Relaxed structures: TiMoSTe3

A uniaxial stress strained TiMoSTe3 along [0001]. Positive strain is tensile. Indices refer to the conventional cell of the ordered crystal (P3m1). The atoms and the rest of the lattice relaxed, so that the only stress is the imposed one.

TiMoSTe3 (P3m1), relaxed in rev-vdW-DF2 (Quantum ESPRESSO):
{"group": "P3m1", "cell": {"a": 3.545, "c": 13.501}, "sites": [["Mo", "1a", 0, 0, 0.7588], ["S", "1a", 0, 0, 0.1296], ["Te", "1a", 0, 0, 0.3694], ["Te", "1c", "2/3", "1/3", 0.6239], ["Te", "1c", "2/3", "1/3", 0.8933], ["Ti", "1c", "2/3", "1/3", 0.2251]]}

TiMoSTe3 (P3m1), relaxed in LDA (CP2K):
{"group": "P3m1", "cell": {"a": 3.499, "c": 13.237}, "sites": [["Mo", "1a", 0, 0, 0.7602], ["S", "1a", 0, 0, 0.1277], ["Te", "1a", 0, 0, 0.3687], ["Te", "1c", "2/3", "1/3", 0.624], ["Te", "1c", "2/3", "1/3", 0.896], ["Ti", "1c", "2/3", "1/3", 0.2234]]}

TiMoSTe3 (P3m1), -0.75% uniaxial strain along [0001], relaxed in rev-vdW-DF2 (Quantum ESPRESSO):
{"group": "P3m1", "cell": {"a": 3.547, "c": 13.398}, "sites": [["Mo", "1a", 0, 0, 0.7587], ["S", "1a", 0, 0, 0.129], ["Te", "1a", 0, 0, 0.3703], ["Te", "1c", "2/3", "1/3", 0.6229], ["Te", "1c", "2/3", "1/3", 0.894], ["Ti", "1c", "2/3", "1/3", 0.2252]]}

TiMoSTe3 (P3m1), -0.75% uniaxial strain along [0001], relaxed in LDA (CP2K):
{"group": "P3m1", "cell": {"a": 3.501, "c": 13.135}, "sites": [["Mo", "1a", 0, 0, 0.7602], ["S", "1a", 0, 0, 0.1271], ["Te", "1a", 0, 0, 0.3696], ["Te", "1c", "2/3", "1/3", 0.623], ["Te", "1c", "2/3", "1/3", 0.8968], ["Ti", "1c", "2/3", "1/3", 0.2233]]}

TiMoSTe3 (P3m1), -1.5% uniaxial strain along [0001], relaxed in rev-vdW-DF2 (Quantum ESPRESSO):
{"group": "P3m1", "cell": {"a": 3.55, "c": 13.296}, "sites": [["Mo", "1a", 0, 0, 0.7587], ["S", "1a", 0, 0, 0.1283], ["Te", "1a", 0, 0, 0.371], ["Te", "1c", "2/3", "1/3", 0.622], ["Te", "1c", "2/3", "1/3", 0.8949], ["Ti", "1c", "2/3", "1/3", 0.2251]]}

TiMoSTe3 (P3m1), -1.5% uniaxial strain along [0001], relaxed in LDA (CP2K):
{"group": "P3m1", "cell": {"a": 3.504, "c": 13.036}, "sites": [["Mo", "1a", 0, 0, 0.7601], ["S", "1a", 0, 0, 0.1266], ["Te", "1a", 0, 0, 0.3703], ["Te", "1c", "2/3", "1/3", 0.6221], ["Te", "1c", "2/3", "1/3", 0.8976], ["Ti", "1c", "2/3", "1/3", 0.2233]]}

TiMoSTe3 (P3m1), -2.25% uniaxial strain along [0001], relaxed in rev-vdW-DF2 (Quantum ESPRESSO):
{"group": "P3m1", "cell": {"a": 3.553, "c": 13.195}, "sites": [["Mo", "1a", 0, 0, 0.7588], ["S", "1a", 0, 0, 0.1276], ["Te", "1a", 0, 0, 0.3717], ["Te", "1c", "2/3", "1/3", 0.6212], ["Te", "1c", "2/3", "1/3", 0.8958], ["Ti", "1c", "2/3", "1/3", 0.2249]]}

TiMoSTe3 (P3m1), -2.25% uniaxial strain along [0001], relaxed in LDA (CP2K):
{"group": "P3m1", "cell": {"a": 3.507, "c": 12.937}, "sites": [["Mo", "1a", 0, 0, 0.76], ["S", "1a", 0, 0, 0.126], ["Te", "1a", 0, 0, 0.3712], ["Te", "1c", "2/3", "1/3", 0.6212], ["Te", "1c", "2/3", "1/3", 0.8984], ["Ti", "1c", "2/3", "1/3", 0.2233]]}

TiMoSTe3 (P3m1), -2.25% uniaxial strain along [0001], other dimensions held, relaxed in rev-vdW-DF2 (Quantum ESPRESSO):
{"group": "P3m1", "cell": {"a": 3.545, "c": 13.195}, "sites": [["Mo", "1a", 0, 0, 0.7587], ["S", "1a", 0, 0, 0.1275], ["Te", "1a", 0, 0, 0.3719], ["Te", "1c", "2/3", "1/3", 0.621], ["Te", "1c", "2/3", "1/3", 0.8959], ["Ti", "1c", "2/3", "1/3", 0.225]]}

TiMoSTe3 (P3m1), -2.25% uniaxial strain along [0001], other dimensions held, relaxed in LDA (CP2K):
{"group": "P3m1", "cell": {"a": 3.499, "c": 12.937}, "sites": [["Mo", "1a", 0, 0, 0.7601], ["S", "1a", 0, 0, 0.1258], ["Te", "1a", 0, 0, 0.3712], ["Te", "1c", "2/3", "1/3", 0.621], ["Te", "1c", "2/3", "1/3", 0.8986], ["Ti", "1c", "2/3", "1/3", 0.2232]]}
